Computed properties of BaFe2S4 (P6322)

BaFe2S4 was modelled from BaFe2O4 (P6322) by replacing O by S.

PBEsol: plane-wave DFT (VASP), gave the structure
LAK: meta-GGA DFT (VASP), at the PBEsol geometry

Computing times, on virtual CPUs of a shared server
Method | k-points | One run
PBEsol (VASP) | 5×5×3 | 3.4 min on 6 CPUs
LAK (VASP) | 5×5×3 | 29 min on 6 CPUs
One run is the wall time to compute the 14-atom cell from scratch, at fixed geometry with those k-points, plus any analysis of its bands, orbitals and charges, which differs between methods.

The formation energy's elemental references include the S8 molecule. Bulk BaFe2S4 was computed with one antiparallel order, which can lower its symmetry. At its relaxed geometry under PBEsol, the parallel order ends about 385 meV per magnetic atom higher, and no other order was tried.

The crystal is hexagonal, P6322 (No. 182), with a = 5.982 Å, c = 10.944 Å. Its sites are S 6g (0, 0.3084, 0), 2c (1/3, 2/3, 1/4); Fe 4f (1/3, 2/3, 0.0551); Ba 2b (0, 0, 1/4). Fe has 4 S at 2.13 to 2.16 Å.

Property | PBEsol | LAK
Band gap (eV) | 0.40 | 1.57
Formation energy (eV/atom) | −0.863 | n/a
Volume per atom (Å³) | 24.22 | n/a

In PBEsol the gap is direct; the valence edge is mainly S p and Fe d; the conduction edge is mainly Fe d.